Relaxed structures from a DFT study of Zn on Ta's site in Ta3N5 (Cmcm)

They can include metastable forms and reference structures, such as a clean host or a free molecule. Learned potentials proposed many of the starting structures, and made any amorphous part.

A periodic cell (N100Ta59Zn, charge -2, atomic moments summing to 0.7 μB), relaxed in r2SCAN:
160
Lattice="5.8084 -5.1308 10.2984 5.8084 -5.1308 -10.2984 13.553 5.1308 0" pbc="T T T"
Ta 15.487 -1.363 -9.684
N 13.555 -1.967 -9.543
N 5.802 -4.646 -9.07
Ta 9.682 -3.109 -7.728
Ta 13.555 -3.108 -7.728
N 11.622 -2.421 -7.729
N 15.487 -2.425 -7.729
N 5.808 -4.68 -6.542
N 9.674 -4.646 -6.383
N 13.547 -4.646 -6.378
N 15.495 0.485 -6.383
N 9.686 -1.97 -5.918
N 13.557 -1.967 -5.911
N 17.424 -1.981 -5.917
N 21.296 -1.98 -5.917
Ta 9.672 -6.49 -5.769
Ta 11.618 -1.374 -5.764
Ta 15.497 -1.358 -5.767
Ta 7.73 -1.41 -5.742
Ta 19.361 -1.345 -5.726
Ta 13.546 -3.758 -4.534
Ta 17.426 -3.767 -4.537
Ta 9.638 -3.742 -4.529
Ta 15.535 1.389 -4.53
Zn 5.809 -3.772 -4.392
N 11.615 -3.152 -4.392
N 15.485 -3.164 -4.392
N 19.361 -3.204 -4.4
N 3.86 -3.112 -4.382
N 7.759 -3.112 -4.383
N 13.558 1.978 -4.388
N 19.362 -0.542 -3.966
N 9.654 -5.612 -3.93
N 13.545 -5.613 -3.927
N 7.746 -0.475 -3.907
N 11.623 -0.481 -3.921
N 15.519 -0.481 -3.928
N 11.616 -7.831 -2.57
Ta 9.676 -7.142 -2.584
Ta 13.558 -7.15 -2.576
N 9.696 -2.715 -2.562
N 13.557 -2.704 -2.576
N 17.425 -2.702 -2.583
N 21.296 -2.7 -2.583
Ta 3.892 -2.038 -2.596
Ta 7.733 -2.039 -2.598
Ta 11.618 -2.028 -2.579
Ta 15.497 -2.013 -2.587
Ta 19.362 -1.977 -2.618
N 11.617 2.421 -2.574
N 15.476 2.416 -2.56
Ta 13.56 3.107 -2.574
N 5.81 -2.612 -2.445
N 9.684 -5.611 -1.233
N 13.564 -5.611 -1.234
N 17.432 -5.613 -1.232
N 21.297 -5.613 -1.231
N 3.852 -0.482 -1.221
N 7.773 -0.483 -1.219
N 11.619 -0.487 -1.226
N 15.478 -0.484 -1.228
N 19.359 -0.468 -1.229
N 9.675 -8.291 -0.766
N 13.553 -8.291 -0.763
N 11.628 -3.161 -0.755
N 15.495 -3.158 -0.765
N 19.359 -3.157 -0.771
N 9.682 1.971 -0.761
N 13.545 1.974 -0.75
N 3.857 -3.164 -0.745
N 7.763 -3.164 -0.744
Ta 11.612 -8.891 -0.617
Ta 9.686 -3.762 -0.62
Ta 13.562 -3.763 -0.621
Ta 17.435 -3.756 -0.63
Ta 21.285 -3.754 -0.631
Ta 5.81 -3.733 -0.646
Ta 7.749 1.36 -0.623
Ta 11.615 1.364 -0.618
Ta 15.486 1.369 -0.62
Ta 9.675 -6.5 0.616
Ta 13.56 -6.503 0.618
Ta 17.429 -6.497 0.611
Ta 3.87 -1.368 0.611
Ta 7.753 -1.37 0.611
Ta 11.621 -1.375 0.619
Ta 15.488 -1.369 0.615
Ta 19.358 -1.349 0.607
Ta 13.549 3.757 0.628
N 11.617 -7.088 0.735
N 15.499 -7.097 0.748
N 21.287 -1.966 0.745
N 5.812 -1.96 0.76
N 9.688 -1.972 0.77
N 13.557 -1.974 0.766
N 17.425 -1.969 0.756
N 11.61 3.162 0.76
N 15.487 3.163 0.764
N 9.683 -4.652 1.227
N 13.562 -4.65 1.222
N 5.805 -4.644 1.236
N 17.432 -4.646 1.22
N 21.287 -4.643 1.218
N 3.878 0.486 1.224
N 7.747 0.485 1.228
N 11.613 0.478 1.223
N 15.485 0.478 1.225
Ta 11.613 -8.193 2.584
N 9.659 -7.54 2.553
N 13.574 -7.54 2.554
Ta 5.802 -3.115 2.565
Ta 9.677 -3.127 2.584
Ta 13.555 -3.128 2.585
Ta 17.429 -3.115 2.57
Ta 21.292 -3.109 2.569
N 3.873 -2.431 2.571
N 7.746 -2.436 2.577
N 11.62 -2.445 2.578
N 15.492 -2.437 2.574
N 19.359 -2.424 2.571
Ta 11.618 2.019 2.574
Ta 15.481 2.018 2.574
N 13.55 2.665 2.551
N 9.672 -4.654 3.934
N 13.561 -4.655 3.932
N 5.807 -4.649 3.929
N 17.433 -4.649 3.922
N 11.607 0.476 3.917
N 15.5 0.476 3.919
N 11.617 -7.058 4.303
N 5.804 -1.965 4.389
N 9.679 -1.961 4.384
N 13.555 -1.962 4.385
N 17.427 -1.972 4.385
N 21.294 -1.971 4.381
Ta 7.739 -1.367 4.528
Ta 11.614 -1.372 4.529
Ta 15.491 -1.372 4.53
Ta 19.364 -1.374 4.537
Ta 9.696 -6.539 4.557
Ta 5.809 -3.763 5.763
Ta 9.681 -3.774 5.755
Ta 13.559 -3.776 5.755
Ta 17.439 -3.762 5.765
Ta 15.489 1.365 5.762
N 3.876 -3.165 5.909
N 7.745 -3.16 5.909
N 11.619 -3.167 5.909
N 15.494 -3.166 5.908
N 9.684 -5.604 6.391
N 11.61 -0.489 6.371
N 15.502 -0.489 6.372
N 19.366 -0.481 6.381
N 9.681 -2.693 7.724
N 13.557 -2.696 7.723
Ta 11.621 -2.023 7.72
Ta 15.492 -2.023 7.721
N 19.361 -0.483 9.076
N 11.621 -3.165 9.532
Ta 9.681 -3.769 9.674

A periodic cell (N100Ta59Zn, atomic moments summing to 0.7 μB), relaxed in r2SCAN:
160
Lattice="5.8084 -5.1308 10.2984 5.8084 -5.1308 -10.2984 13.553 5.1308 0" pbc="T T T"
Ta 15.475 -1.357 -9.674
N 13.548 -1.961 -9.543
N 5.799 -4.925 -8.448
Ta 9.689 -3.091 -7.726
Ta 13.55 -3.104 -7.731
N 11.614 -2.41 -7.73
N 15.466 -2.412 -7.728
N 5.8 -4.911 -7.094
N 9.679 -4.633 -6.391
N 13.544 -4.642 -6.383
N 15.489 0.504 -6.378
N 9.682 -1.964 -5.914
N 13.55 -1.963 -5.911
N 17.411 -1.969 -5.945
N 21.307 -1.968 -5.948
Ta 9.682 -6.48 -5.796
Ta 11.618 -1.365 -5.761
Ta 15.485 -1.349 -5.778
Ta 7.73 -1.406 -5.722
Ta 19.358 -1.448 -5.706
Ta 17.404 -3.771 -4.546
Ta 9.644 -3.732 -4.532
Ta 13.545 -3.748 -4.543
N 19.36 -3.162 -4.468
Ta 15.526 1.391 -4.518
N 15.486 -3.158 -4.403
N 3.839 -3.114 -4.353
N 7.772 -3.111 -4.366
N 11.618 -3.145 -4.393
N 13.555 2.015 -4.348
Zn 5.806 -3.708 -4.235
N 19.348 -0.502 -4.06
N 9.64 -5.606 -3.943
N 13.574 -5.605 -3.937
N 7.762 -0.465 -3.898
N 11.627 -0.473 -3.918
N 15.5 -0.478 -3.931
N 11.613 -7.805 -2.578
Ta 9.6 -7.106 -2.614
Ta 13.632 -7.117 -2.601
N 9.709 -2.711 -2.554
N 13.564 -2.709 -2.579
N 17.434 -2.686 -2.606
N 21.264 -2.661 -2.615
Ta 3.873 -2.019 -2.582
Ta 7.759 -2.027 -2.587
Ta 11.628 -2.024 -2.58
Ta 15.496 -2.008 -2.593
Ta 19.34 -1.926 -2.633
N 11.626 2.451 -2.553
Ta 13.552 3.16 -2.578
N 15.456 2.456 -2.53
N 5.814 -2.59 -2.424
N 19.357 -0.447 -1.255
N 9.674 -5.609 -1.234
N 13.578 -5.609 -1.234
N 17.444 -5.603 -1.232
N 21.272 -5.607 -1.227
N 3.863 -0.474 -1.21
N 7.79 -0.479 -1.212
N 11.625 -0.487 -1.23
N 15.482 -0.482 -1.235
Ta 11.607 -8.735 -0.853
N 9.643 -8.297 -0.795
N 13.573 -8.298 -0.786
N 11.641 -3.159 -0.756
N 15.504 -3.155 -0.771
N 19.356 -3.136 -0.797
N 9.677 1.977 -0.761
Ta 5.822 -3.702 -0.652
N 3.858 -3.159 -0.74
N 7.778 -3.162 -0.737
N 13.541 1.989 -0.711
Ta 9.701 -3.757 -0.619
Ta 13.569 -3.758 -0.62
Ta 21.263 -3.753 -0.63
Ta 17.443 -3.747 -0.633
Ta 7.747 1.362 -0.619
Ta 11.589 1.351 -0.619
Ta 15.507 1.36 -0.623
Ta 9.655 -6.511 0.6
Ta 13.577 -6.511 0.603
Ta 17.434 -6.484 0.609
Ta 3.878 -1.362 0.623
Ta 7.771 -1.367 0.617
Ta 11.629 -1.385 0.619
Ta 15.493 -1.378 0.611
Ta 19.352 -1.339 0.588
Ta 13.545 3.608 0.606
N 11.613 -7.24 0.682
N 15.494 -7.082 0.747
N 21.286 -1.953 0.743
N 5.824 -1.96 0.757
N 9.699 -1.985 0.771
N 13.565 -1.984 0.766
N 17.432 -1.966 0.755
N 11.587 3.157 0.774
N 15.505 3.162 0.778
N 9.726 -4.673 1.226
N 13.536 -4.668 1.222
N 5.806 -4.645 1.235
N 17.442 -4.635 1.219
N 21.284 -4.626 1.217
N 3.877 0.499 1.226
N 7.748 0.488 1.229
N 11.584 0.468 1.214
N 15.511 0.469 1.214
Ta 5.815 -3.117 2.547
N 13.548 2.533 2.533
Ta 11.612 -8.098 2.6
N 9.662 -7.51 2.559
N 13.563 -7.511 2.556
Ta 9.691 -3.137 2.582
Ta 13.559 -3.137 2.586
Ta 17.434 -3.111 2.572
Ta 21.281 -3.092 2.576
N 3.896 -2.422 2.571
N 7.757 -2.442 2.576
N 11.629 -2.447 2.577
N 15.499 -2.441 2.575
N 19.364 -2.404 2.58
Ta 11.598 1.995 2.571
Ta 15.498 1.997 2.567
N 5.814 -4.656 3.934
N 9.689 -4.661 3.935
N 13.551 -4.657 3.936
N 17.442 -4.638 3.931
N 11.577 0.469 3.92
N 15.532 0.469 3.921
N 11.614 -7.115 4.367
N 5.815 -1.962 4.391
N 9.686 -1.969 4.379
N 13.562 -1.963 4.382
N 17.435 -1.969 4.393
N 21.295 -1.966 4.395
Ta 7.749 -1.362 4.512
Ta 11.62 -1.381 4.526
Ta 15.496 -1.383 4.529
Ta 19.365 -1.384 4.549
Ta 9.695 -6.539 4.579
Ta 9.691 -3.77 5.745
Ta 5.816 -3.747 5.712
Ta 15.506 1.357 5.744
Ta 13.562 -3.769 5.756
Ta 17.435 -3.756 5.773
N 3.879 -3.161 5.909
N 7.748 -3.157 5.915
N 11.626 -3.16 5.909
N 15.502 -3.155 5.914
N 9.677 -5.593 6.401
N 11.632 -0.48 6.37
N 15.492 -0.477 6.374
N 19.366 -0.45 6.417
N 9.703 -2.666 7.716
N 13.564 -2.691 7.723
Ta 11.648 -2.008 7.722
Ta 15.493 -2.009 7.729
N 19.352 -0.414 9.252
N 11.624 -3.154 9.531
Ta 9.696 -3.767 9.678

A periodic cell (N50Ta29Zn, charge +1), relaxed in HSE06:
80
Lattice="0 -10.2616 0 0 0 10.2984 -9.6807 -5.1308 0" pbc="T T T"
Ta -7.692 -11.647 0.594
Ta -3.861 -11.625 0.637
Ta -9.67 -6.76 0.55
Ta -5.799 -6.495 0.629
Ta -1.972 -6.514 0.597
N -9.678 -12.337 0.697
N -5.793 -12.237 0.762
N -7.721 -7.1 0.804
N -3.876 -7.111 0.762
N -1.947 -1.973 0.798
N -7.731 -9.802 1.211
N -3.876 -9.775 1.228
N -1.948 -4.669 1.211
N -5.801 -4.643 1.226
N -9.672 -15.172 1.937
N -7.72 -12.657 2.573
Ta -7.736 -8.293 2.586
Ta -3.903 -8.239 2.586
Ta -0.002 -8.009 2.611
N -9.677 -7.721 2.557
N -5.794 -7.568 2.574
N -1.95 -7.511 2.573
Ta -1.952 -3.162 2.587
Ta -5.787 -3.109 2.589
N -3.877 -2.437 2.576
N -9.678 -15.15 3.173
N -3.854 -9.774 3.93
N -5.806 -4.642 3.934
N -7.683 -9.787 3.966
N -1.981 -4.656 3.964
N -9.676 -12.166 4.347
N -5.79 -12.238 4.387
N -7.73 -7.091 4.355
N -3.88 -7.111 4.384
N -1.94 -1.966 4.361
Ta -3.865 -11.619 4.539
Ta -5.802 -6.489 4.543
Ta -7.729 -11.668 4.577
Ta -1.94 -6.537 4.572
Ta -9.673 -6.724 4.678
Ta -7.683 -8.914 5.766
Ta -3.841 -8.875 5.764
Ta -1.985 -3.78 5.763
Ta -5.822 -3.742 5.768
N -7.697 -13.356 5.935
N -9.671 -8.301 5.892
N -5.802 -8.268 5.928
N -1.969 -8.223 5.937
N -3.861 -3.141 5.931
Zn -9.674 -13.977 6.042
N -9.67 -5.656 6.278
N -7.689 -10.726 6.402
N -3.84 -10.735 6.367
N -5.828 -5.602 6.368
N -1.985 -5.594 6.4
N -5.755 -12.935 7.744
Ta -7.644 -12.278 7.685
Ta -3.823 -12.241 7.728
N -7.777 -7.79 7.743
N -3.912 -7.814 7.749
Ta -5.833 -7.114 7.725
Ta -2.015 -7.143 7.685
Ta -9.667 -7.003 7.705
N -1.887 -2.653 7.744
N -9.676 -12.853 7.841
N -7.681 -10.742 9.081
N -3.864 -10.739 9.095
N -5.792 -5.609 9.09
N -1.988 -5.611 9.08
N -9.673 -5.551 9.252
N -7.701 -13.425 9.537
Ta 0 -8.705 9.478
N -5.82 -8.274 9.544
N -1.968 -8.295 9.536
N -3.852 -3.148 9.544
N -9.673 -8.285 9.588
Ta -7.705 -8.918 9.672
Ta -3.893 -8.892 9.689
Ta -5.785 -3.765 9.69
Ta -1.975 -3.785 9.671

A periodic cell (N50Ta29Zn, net moment 1 μB), relaxed in HSE06:
80
Lattice="0 -10.2616 0 0 0 10.2984 -9.6807 -5.1308 0" pbc="T T T"
Ta -7.702 -11.641 0.596
Ta -3.857 -11.618 0.63
Ta -9.675 -6.651 0.582
Ta -5.812 -6.49 0.624
Ta -1.968 -6.511 0.6
N 0 -7.216 0.7
N -5.794 -12.225 0.757
N -7.731 -7.11 0.788
N -3.883 -7.099 0.758
N -1.946 -1.981 0.783
N -7.75 -9.797 1.212
N -3.881 -9.766 1.225
N -1.938 -4.665 1.211
N -5.804 -4.635 1.22
N -9.677 -15.168 1.855
N -0.001 -2.585 2.546
N -7.725 -12.638 2.57
Ta -7.755 -8.283 2.581
Ta -3.901 -8.23 2.584
Ta -0.007 -8.09 2.602
N -5.801 -7.559 2.571
N -1.954 -7.498 2.57
Ta -1.942 -3.151 2.579
Ta -5.798 -3.098 2.584
N -3.878 -2.425 2.572
N -9.678 -15.157 3.198
N -3.865 -9.765 3.93
N -5.806 -4.632 3.93
N -7.718 -9.785 3.955
N -1.955 -4.652 3.952
N -5.795 -12.226 4.383
N -7.741 -7.091 4.355
N -3.885 -7.095 4.381
N 0 -7.1 4.365
N -1.935 -1.963 4.359
Ta -3.862 -11.615 4.535
Ta -5.813 -6.481 4.538
Ta -7.746 -11.669 4.566
Ta -9.677 -6.58 4.616
Ta -1.932 -6.536 4.564
Ta -7.72 -8.893 5.749
Ta -1.956 -3.76 5.745
Ta -3.856 -8.861 5.761
Ta -5.817 -3.729 5.764
N -7.683 -13.345 5.939
N -9.676 -8.252 5.88
N -5.818 -8.258 5.923
N -1.991 -8.211 5.942
N -3.853 -3.13 5.924
Zn -9.679 -13.941 6.003
N -9.674 -5.624 6.275
N -7.719 -10.712 6.392
N -3.844 -10.723 6.363
N -5.832 -5.593 6.365
N -1.961 -5.581 6.391
N -5.756 -12.92 7.741
Ta -7.653 -12.26 7.681
Ta -3.824 -12.238 7.72
N -7.781 -7.783 7.736
N -3.919 -7.798 7.75
Ta -5.839 -7.111 7.719
Ta -2.013 -7.128 7.683
Ta -9.671 -7.014 7.688
N -1.891 -2.644 7.735
N -9.68 -12.845 7.835
N -7.702 -10.729 9.081
N -3.865 -10.729 9.088
N -5.8 -5.598 9.086
N -1.974 -5.598 9.082
N -9.678 -5.528 9.23
N -7.701 -13.413 9.528
Ta -0.005 -8.699 9.481
N -5.83 -8.267 9.537
N -1.976 -8.283 9.528
N -3.849 -3.138 9.536
N -9.677 -8.247 9.575
Ta -7.736 -8.897 9.678
Ta -3.901 -8.882 9.685
Ta -5.785 -3.752 9.685
Ta -1.952 -3.764 9.676

A periodic cell (N50Ta29Zn, charge -1), relaxed in HSE06:
80
Lattice="0 -10.2616 0 0 0 10.2984 -9.6807 -5.1308 0" pbc="T T T"
Ta -7.706 -11.639 0.604
Ta -3.849 -11.624 0.631
Ta -9.675 -6.553 0.613
Ta -5.822 -6.494 0.626
Ta -1.965 -6.507 0.606
N -0.001 -7.206 0.714
N -5.793 -12.225 0.76
N -7.739 -7.123 0.784
N -3.887 -7.096 0.76
N -1.942 -1.998 0.779
N -7.754 -9.798 1.217
N -3.88 -9.769 1.227
N -1.933 -4.666 1.218
N -5.806 -4.637 1.225
N -0.003 -10.013 1.736
N -7.727 -12.637 2.57
Ta -7.765 -8.281 2.586
Ta -3.897 -8.23 2.584
Ta -0.012 -8.141 2.599
N -5.802 -7.559 2.574
N -1.957 -7.506 2.57
Ta -5.805 -3.098 2.588
Ta -1.936 -3.148 2.584
N -0.003 -2.592 2.555
N -3.881 -2.421 2.576
N -9.678 -15.166 3.206
N -3.866 -9.766 3.932
N -5.808 -4.634 3.933
N -7.735 -9.792 3.953
N -1.942 -4.66 3.95
N -5.797 -12.228 4.388
N -7.745 -7.097 4.358
N -3.884 -7.095 4.385
N -0.001 -7.133 4.367
N -1.935 -1.97 4.364
Ta -3.853 -11.618 4.537
Ta -9.676 -6.459 4.529
Ta -5.822 -6.486 4.54
Ta -7.753 -11.676 4.565
Ta -1.927 -6.541 4.565
Ta -7.739 -8.884 5.746
Ta -1.932 -3.748 5.741
Ta -3.855 -8.861 5.764
Ta -5.817 -3.727 5.769
N -7.681 -13.348 5.95
N -9.674 -8.259 5.895
N -5.816 -8.26 5.925
N -3.852 -3.13 5.924
Zn -9.679 -13.942 6.007
N -1.993 -8.215 5.953
N -9.674 -5.628 6.255
N -7.726 -10.714 6.389
N -3.844 -10.724 6.369
N -5.83 -5.592 6.368
N -1.947 -5.582 6.387
N -5.759 -12.923 7.746
Ta -7.662 -12.257 7.69
Ta -3.824 -12.245 7.72
N -7.769 -7.785 7.731
Ta -5.833 -7.117 7.719
Ta -1.998 -7.126 7.691
Ta -9.669 -7.043 7.661
N -1.899 -2.648 7.731
N -3.912 -7.799 7.755
N -9.677 -12.857 7.859
N -7.713 -10.729 9.085
N -3.865 -10.728 9.09
N -5.801 -5.598 9.088
N -1.962 -5.599 9.085
N -9.678 -5.531 9.205
N -7.699 -13.413 9.537
Ta -0.003 -8.716 9.516
N -5.831 -8.268 9.538
N -1.974 -8.283 9.535
N -9.677 -8.248 9.549
N -3.846 -3.139 9.538
Ta -7.758 -8.886 9.685
Ta -3.903 -8.879 9.688
Ta -5.782 -3.751 9.69
Ta -1.929 -3.754 9.682

A periodic cell (N50Ta29Zn, charge -3), relaxed in HSE06:
80
Lattice="0 -10.2616 0 0 0 10.2984 -9.6807 -5.1308 0" pbc="T T T"
Ta -7.747 -11.642 0.615
Ta -3.866 -11.64 0.617
Ta -9.677 -6.489 0.603
Ta -5.807 -6.511 0.618
Ta -1.923 -6.511 0.616
N -0.001 -7.09 0.743
N -5.801 -12.244 0.763
N -7.745 -7.103 0.765
N -3.88 -7.113 0.761
N -1.937 -1.973 0.765
N -7.747 -9.789 1.227
N -3.896 -9.787 1.219
N 0 -9.776 1.177
N -5.793 -4.656 1.219
N -1.943 -4.658 1.226
N -7.724 -12.715 2.558
Ta -7.771 -8.257 2.586
Ta -3.891 -8.252 2.576
Ta -0.013 -8.27 2.619
N -5.815 -7.561 2.565
N -1.959 -7.59 2.56
Ta -5.815 -3.119 2.583
Ta -1.935 -3.126 2.588
N -0.003 -2.482 2.557
N -3.868 -2.424 2.567
N -0.001 -9.8 3.812
N -7.691 -9.776 3.936
N -3.871 -9.782 3.931
N -5.806 -4.65 3.931
N -1.99 -4.646 3.935
N -0.001 -6.924 4.226
N -5.798 -12.244 4.372
N -7.747 -7.093 4.375
N -3.885 -7.109 4.37
N -1.935 -1.967 4.38
Ta -3.862 -11.633 4.544
Ta -5.815 -6.5 4.545
Ta -9.678 -6.407 4.547
Ta -7.777 -11.669 4.55
Ta -1.903 -6.54 4.553
Ta -7.742 -8.9 5.746
Ta -1.933 -3.769 5.744
Zn -0.003 -8.985 5.834
Ta -3.824 -8.86 5.764
Ta -5.855 -3.728 5.769
N -7.74 -13.358 5.912
N -9.677 -8.401 5.926
N -5.793 -8.269 5.912
N -1.938 -8.226 5.914
N -3.878 -3.139 5.914
N -7.71 -10.733 6.377
N -3.842 -10.733 6.37
N -9.673 -5.739 6.378
N -5.835 -5.603 6.369
N -1.959 -5.602 6.377
N -5.792 -12.971 7.731
Ta -7.762 -12.286 7.697
Ta -3.856 -12.282 7.711
N -7.729 -7.848 7.735
N -3.884 -7.843 7.74
Ta -5.803 -7.152 7.715
Ta -1.893 -7.156 7.7
Ta -9.672 -7.149 7.665
N -1.942 -2.71 7.734
N -9.676 -12.811 7.886
N -7.707 -10.74 9.088
N -3.876 -10.743 9.077
N -9.676 -5.621 9.071
N -5.794 -5.613 9.077
N -1.966 -5.61 9.089
N -7.72 -13.428 9.544
N -5.812 -8.276 9.543
N -1.954 -8.301 9.543
N -3.865 -3.145 9.542
N -9.679 -8.313 9.562
Ta -7.759 -8.895 9.679
Ta -3.881 -8.889 9.674
Ta -0.002 -8.883 9.651
Ta -5.806 -3.76 9.68
Ta -1.93 -3.766 9.68

A periodic cell (N50Ta29Zn, charge -2, net moment 1 μB), relaxed in HSE06:
80
Lattice="0 -10.2616 0 0 0 10.2984 -9.6807 -5.1308 0" pbc="T T T"
Ta -7.726 -11.631 0.605
Ta -3.86 -11.633 0.615
Ta -9.677 -6.498 0.622
Ta -5.813 -6.503 0.616
Ta -1.946 -6.5 0.606
N -0.001 -7.085 0.741
N -5.794 -12.239 0.758
N -7.749 -7.104 0.77
N -3.888 -7.108 0.757
N -1.935 -1.974 0.77
N -7.745 -9.785 1.219
N -3.889 -9.782 1.221
N -0.002 -9.783 1.242
N -5.8 -4.651 1.219
N -1.944 -4.653 1.219
N -7.722 -12.684 2.553
Ta -7.764 -8.265 2.579
Ta -3.894 -8.249 2.573
Ta -0.013 -8.195 2.568
N -5.816 -7.568 2.567
N -1.964 -7.556 2.552
Ta -5.813 -3.117 2.578
Ta -1.941 -3.134 2.581
N -0.003 -2.49 2.553
N -3.87 -2.434 2.57
N -9.679 -14.962 3.746
N -7.726 -9.794 3.941
N -3.868 -9.783 3.929
N -5.809 -4.651 3.929
N -1.952 -4.663 3.939
N -0.002 -7.06 4.285
N -5.799 -12.244 4.378
N -7.745 -7.114 4.374
N -3.886 -7.11 4.373
N -1.936 -1.984 4.378
Ta -3.859 -11.633 4.543
Ta -5.818 -6.499 4.546
Ta -7.762 -11.684 4.554
Ta -1.921 -6.552 4.555
Ta -9.678 -6.503 4.581
Ta -7.735 -8.909 5.75
Ta -1.938 -3.776 5.747
Ta -3.834 -8.873 5.764
Ta -5.842 -3.74 5.769
N -7.714 -13.364 5.924
Zn -0.001 -8.909 5.933
N -9.676 -8.346 5.912
N -5.799 -8.276 5.918
N -1.963 -8.231 5.927
N -3.87 -3.147 5.919
N -9.674 -5.7 6.326
N -7.734 -10.74 6.379
N -3.846 -10.742 6.368
N -5.831 -5.61 6.369
N -1.94 -5.608 6.378
N -5.786 -12.966 7.738
Ta -7.743 -12.294 7.701
Ta -3.85 -12.279 7.714
N -7.742 -7.831 7.731
N -3.888 -7.839 7.747
Ta -1.915 -7.163 7.704
Ta -9.67 -7.117 7.691
Ta -5.807 -7.148 7.717
N -1.927 -2.693 7.729
N -9.677 -12.864 7.879
N -7.717 -10.738 9.079
N -3.87 -10.741 9.079
N -9.676 -5.6 9.087
N -5.801 -5.61 9.078
N -1.958 -5.607 9.079
N -9.679 -8.283 9.545
N -5.82 -8.277 9.542
N -3.857 -3.147 9.54
N -7.72 -13.42 9.553
N -1.954 -8.291 9.553
Ta -7.757 -8.893 9.674
Ta -3.886 -8.887 9.677
Ta -0.002 -8.863 9.665
Ta -5.8 -3.758 9.68
Ta -1.931 -3.764 9.674

A periodic cell (N50Ta29Zn, charge +1), relaxed in DD-RSH-CAM:
80
Lattice="0 -10.2616 0 0 0 10.2984 -9.6807 -5.1308 0" pbc="T T T"
Ta -7.691 -11.648 0.595
Ta -3.86 -11.625 0.64
Ta -9.669 -6.76 0.551
Ta -5.799 -6.495 0.631
Ta -1.972 -6.514 0.598
N -9.678 -12.345 0.695
N -5.793 -12.237 0.763
N -7.721 -7.098 0.808
N -3.875 -7.112 0.764
N -1.947 -1.972 0.801
N -7.732 -9.803 1.211
N -3.877 -9.776 1.228
N -1.947 -4.671 1.211
N -5.8 -4.644 1.226
N -9.673 -15.175 1.946
N -7.722 -12.658 2.574
Ta -7.737 -8.296 2.585
Ta -3.905 -8.241 2.586
Ta -0.002 -8.015 2.61
N -9.677 -7.725 2.556
N -5.794 -7.571 2.573
N -1.949 -7.511 2.574
Ta -1.952 -3.165 2.586
Ta -5.787 -3.111 2.589
N -3.876 -2.441 2.575
N -9.678 -15.153 3.175
N -3.856 -9.775 3.93
N -5.803 -4.643 3.934
N -7.683 -9.79 3.966
N -1.98 -4.659 3.965
N -9.676 -12.183 4.358
N -5.788 -12.238 4.383
N -7.73 -7.093 4.351
N -3.883 -7.112 4.38
N -1.94 -1.968 4.358
Ta -3.864 -11.618 4.537
Ta -5.803 -6.489 4.541
Ta -7.727 -11.671 4.577
Ta -1.941 -6.54 4.572
Ta -9.674 -6.729 4.679
Ta -7.684 -8.918 5.766
Ta -3.849 -8.875 5.764
Ta -1.984 -3.783 5.763
Ta -5.814 -3.741 5.769
N -7.681 -13.35 5.939
N -9.671 -8.303 5.892
N -5.806 -8.265 5.93
N -1.985 -8.217 5.94
N -3.856 -3.138 5.933
Zn -9.674 -13.962 6.022
N -9.669 -5.657 6.274
N -7.69 -10.726 6.403
N -3.842 -10.734 6.366
N -5.827 -5.601 6.366
N -1.985 -5.593 6.401
N -5.749 -12.93 7.747
Ta -7.637 -12.276 7.686
Ta -3.819 -12.236 7.73
N -7.78 -7.788 7.745
Ta -5.836 -7.11 7.726
Ta -2.021 -7.141 7.685
Ta -9.667 -6.997 7.703
N -1.883 -2.65 7.746
N -9.676 -12.852 7.833
N -3.917 -7.81 7.752
N -7.679 -10.74 9.082
N -3.861 -10.737 9.097
N -5.793 -5.607 9.091
N -1.989 -5.61 9.081
N -9.673 -5.548 9.254
N -7.699 -13.424 9.533
Ta -0.001 -8.702 9.469
N -5.822 -8.272 9.544
N -1.969 -8.294 9.532
N -3.85 -3.147 9.544
N -9.673 -8.283 9.592
Ta -7.706 -8.918 9.672
Ta -3.895 -8.89 9.688
Ta -5.784 -3.764 9.689
Ta -1.975 -3.785 9.671

A periodic cell (N50Ta29Zn, net moment 1 μB), relaxed in DD-RSH-CAM:
80
Lattice="0 -10.2616 0 0 0 10.2984 -9.6807 -5.1308 0" pbc="T T T"
Ta -7.701 -11.642 0.597
Ta -3.856 -11.618 0.632
Ta -9.674 -6.649 0.583
Ta -5.812 -6.49 0.625
Ta -1.968 -6.512 0.602
N 0 -7.224 0.697
N -5.794 -12.225 0.758
N -7.732 -7.109 0.792
N -3.883 -7.1 0.759
N -1.946 -1.98 0.786
N -7.751 -9.799 1.212
N -3.882 -9.766 1.225
N -1.937 -4.667 1.211
N -5.803 -4.635 1.22
N -9.677 -15.172 1.867
N -0.001 -2.59 2.545
N -7.726 -12.639 2.57
Ta -7.756 -8.287 2.58
Ta -3.903 -8.232 2.584
Ta -0.007 -8.095 2.601
N -5.801 -7.562 2.57
N -1.953 -7.498 2.571
Ta -1.942 -3.155 2.578
Ta -5.798 -3.101 2.584
N -3.877 -2.428 2.571
N -9.678 -15.159 3.206
N -3.866 -9.766 3.93
N -5.804 -4.633 3.929
N -7.716 -9.788 3.955
N -1.956 -4.655 3.953
N -5.793 -12.227 4.379
N -7.741 -7.093 4.351
N -3.888 -7.096 4.377
N 0 -7.109 4.371
N -1.936 -1.966 4.356
Ta -3.861 -11.615 4.533
Ta -5.814 -6.481 4.537
Ta -7.744 -11.671 4.566
Ta -9.677 -6.584 4.618
Ta -1.934 -6.538 4.563
Ta -7.721 -8.895 5.749
Ta -1.955 -3.762 5.745
Ta -3.863 -8.86 5.761
Ta -5.81 -3.729 5.764
N -7.67 -13.34 5.942
N -9.676 -8.253 5.881
N -5.821 -8.255 5.926
N -2.004 -8.205 5.944
N -3.85 -3.128 5.926
Zn -9.678 -13.928 5.987
N -9.674 -5.626 6.272
N -7.719 -10.712 6.392
N -3.845 -10.722 6.362
N -5.832 -5.592 6.364
N -1.962 -5.579 6.392
N -5.751 -12.916 7.743
Ta -7.646 -12.258 7.682
Ta -3.821 -12.233 7.721
N -7.784 -7.781 7.737
Ta -5.841 -7.107 7.721
Ta -2.019 -7.125 7.683
Ta -9.67 -7.01 7.688
N -1.888 -2.642 7.737
N -3.924 -7.794 7.752
N 0.001 -7.712 7.826
N -7.7 -10.728 9.082
N -3.863 -10.727 9.088
N -5.801 -5.596 9.087
N -1.975 -5.597 9.083
N -9.678 -5.525 9.232
N -7.699 -13.412 9.524
Ta -0.006 -8.694 9.471
N -5.832 -8.265 9.538
N -1.978 -8.283 9.524
N -3.847 -3.137 9.537
N -9.677 -8.244 9.58
Ta -7.737 -8.897 9.678
Ta -3.903 -8.881 9.684
Ta -5.784 -3.751 9.684
Ta -1.952 -3.763 9.675
